Computed properties of Cu2V2Se3S3 (Pm)

This crystal was built from CoVS3 (P21/m) by making a 1 + 1 superlattice of S and Se (010) planes (on the ordered crystal's own axes), then replacing Co by Cu.

We optimised the atoms and lattice with plane-wave r2SCAN in VASP, keeping the symmetry. For comparison we relaxed it with PBEsol (VASP) and vdW-DF3-opt2 (Quantum ESPRESSO).

Computing times, on virtual CPUs of a shared Intel Xeon server
Method | k-points | One run
r2SCAN (VASP) | 10×5×4 | not given
r2SCAN (GPAW) | 10×5×4 | 4.4 min on 8 CPUs
PBEsol (VASP) | 10×5×4 | not given
vdW-DF3-opt2 (Quantum ESPRESSO) | 10×5×4 | not given
HSE06 (VASP) | 5×3×2 | not given
PBEsol+DMFT (w2dynamics) | 10×6×4 | not given
One run is the wall time to compute the 10-atom cell from scratch, at fixed geometry with those k-points, plus any analysis of its bands, orbitals and charges, which differs between methods. DMFT's k-points and times are for primitive cells, which can have fewer atoms, and one run covers its bands and all the iterations of its loop.

The formation energy's elemental references include the S8 molecule. vdW-DF3-opt2 is a nonlocal van der Waals functional of the third generation, whose exchange and kernel were fitted together to molecular dimers. The density of states is a broadened average over interpolated bands, and can be 20% or more from the value at the Fermi level itself.

Property | Method and value
Formation energy (eV/atom) | r2SCAN gives −0.568, PBEsol gives −0.523
Volume per atom (Å³) | r2SCAN gives 18.91, PBEsol gives 17.56, vdW-DF3-opt2 gives 17.72
Density of states at E_F (states/eV per atom) | r2SCAN gives 0.53, PBEsol gives 0.57, vdW-DF3-opt2 gives 0.59

It has no band gap in r2SCAN. The machine-learned potential MACE-MPA-0 has no result, as it relaxes the crystal to another structure. Dynamical mean-field theory (PBEsol+DMFT in w2dynamics; U = 9.4 eV and J = 0.98 eV on Cu d; U = 4.9 eV and J = 0.64 eV on V d; a static U of 3 eV on S p and 3 eV on Se p) describes the paramagnet at 600 K. Such results depend on U and J, and some true Mott insulators stay metals. The paramagnet is a Fermi liquid. It has a mass enhancement of 1.3 and no large unscreened d moment.

data_Cu2V2Se3S3
_symmetry_space_group_name_H-M 'Pm'
_symmetry_Int_Tables_number 6
_cell_length_a 6.794
_cell_length_b 3.298
_cell_length_c 8.974
_cell_angle_alpha 90
_cell_angle_beta 109.84
_cell_angle_gamma 90
loop_
_atom_site_label
_atom_site_fract_x
_atom_site_fract_y
_atom_site_fract_z
Se1 0.2615 0.5 0.0022
S1 0.7997 0 0.0107
Se2 0.7306 0.5 0.6864
S2 0.2437 0 0.3235
Se3 0.7586 0.5 0.3123
S3 0.1949 0 0.673
V1 0.0284 0.5 0.1518
V2 0.003 0 0.8405
Cu1 0.15 0.5 0.4829
Cu2 0.8297 0 0.5167